Crystal record: BeMg2Se2Te (P3m1)

This crystal was built from BeZn2Se2Te (P3m1; itself made from ZnSe by substitution) by replacing Zn by Mg.

We optimised the atoms and lattice with plane-wave PBEsol in VASP, keeping the symmetry. We then ran PBEsol+SOC (VASP) on the result. For comparison we relaxed it with the hybrid HSE06 (VASP).

Computing times, on virtual CPUs of a shared Intel Xeon server
Method | k-points | One run
PBEsol (VASP) | 8×8×3 | 32 s on 1 CPU
PBEsol+SOC (VASP) | 8×8×3 | 3.7 min on 1 CPU
r2SCAN (VASP) | 8×8×3 | 2.1 min on 1 CPU
HSE06 (VASP) | 4×4×2 | 73 s on 4 CPUs
SCAN0 (VASP) | 4×4×2 | 90 s on 6 CPUs
One run is the wall time to compute the 6-atom cell from scratch, at fixed geometry with those k-points, plus any analysis of its bands, orbitals and charges, which differs between methods. Semilocal runs correct the energies, forces and stresses of HSE06 (VASP) and SCAN0 (VASP) for a coarse k-mesh, and a single run's time leaves them out.

The HSE06 k-mesh is coarse, which can put its gap about 0.1 eV off.

{"space_group": "P3m1 (No. 156)", "abc_angstrom": [4.114, 4.114, 10.192], "angles": [90, 90, 120], "sites": [["Be", "1b", 0.3333, 0.6667, 0.3493], ["Mg", "1a", 0, 0, 0.9983], ["Mg", "1c", 0.6667, 0.3333, 0.6559], ["Se", "1c", 0.6667, 0.3333, 0.9074], ["Se", "1b", 0.3333, 0.6667, 0.5668], ["Te", "1a", 0, 0, 0.2722]]}

Be has 1 Se at 2.22 and 3 Te at 2.50 Å.

Property | PBEsol | HSE06 | PBEsol+SOC
Band gap (eV) | 2.22 | 3.16 | 1.97
Formation energy (eV/atom) | −0.909 | −1.094 | n/a
Volume per atom (Å³) | 24.90 | 25.05 | n/a
Mean static permittivity | 7.9 | n/a | n/a
Bulk modulus (GPa) | 51 | n/a | n/a
Harmonic-mean electron mass (m_e) | 0.193 | 0.211 | 0.191

In PBEsol the gap is direct; the valence edge is mainly Te p; the conduction edge is mainly Se s and Mg s. SCAN0 typically makes a semiconductor's gap 0.7 eV too wide. The hybrid SCAN0 in the program VASP disagrees on the band gap, giving 4.09 eV. TM in the program VASP has no result, as its relaxation didn't settle in 14 steps.

At 0 K, PBEsol finds no imaginary vibration at the zone centre.